Ag4Cu3Al (Pmm2)

The starting structure is that of Ag (P6_3/mmc), with 1/8 of the Ag replaced by Al and 3/8 of the Ag replaced by Cu in one ordered arrangement.

VASP relaxed the cell in PBEsol, with PBE PAW potentials (Al, Cu, Ag), a 500 eV cutoff, Gaussian smearing of 0.1 eV. A copy was also relaxed with the machine-learned potential PET-OMAD-S.

Computing times, on virtual CPUs of a shared server
Method | k-points | Work | Runs | Total CPU time
PBEsol (VASP) | 5×5×4 to 14×8×5 | 4 cells of 8 to 32 atoms, relaxed | 27 | 11 h
r2SCAN+D4 (VASP) | 14×5×8 or 14×8×5 | 2 cells of 8 atoms, relaxed | 6 | 4.2 h
PET-OMAD-S | n/a | 4 cells of 8 to 32 atoms, relaxed, some with phonons and elastic constants | 75 | 0.5 min
This crystal was computed as one of a series. A total includes any relaxation, mostly from another method's geometry, and further runs for band edges, spin states, other properties or references, whose cells and meshes can differ.

The density of states is a broadened average over interpolated bands, and can be 20% or more from the value at the Fermi level itself.

data_Ag4Cu3Al
_symmetry_space_group_name_H-M 'Pmm2'
_symmetry_Int_Tables_number 25
_cell_length_a 2.827
_cell_length_b 8.77
_cell_length_c 4.685
_cell_angle_alpha 90
_cell_angle_beta 90
_cell_angle_gamma 90
loop_
_atom_site_label
_atom_site_fract_x
_atom_site_fract_y
_atom_site_fract_z
Al1 0 0 0.3652
Cu1 0.5 0.238 0.4997
Cu2 0.5 0 0.824
Ag1 0 0.2355 0.0005
Ag2 0.5 0.5 0.1587
Ag3 0 0.5 0.6517

Method | Formation energy (eV/atom) | Bulk modulus (GPa) | Density of states within 0.4 eV of E_F (states/eV per atom)
PBEsol | −0.001 | n/a | 0.29
PET-OMAD-S | 0.003 | 125 | n/a

At 0 K, PET-OMAD-S finds no imaginary vibration in a supercell of 64 atoms.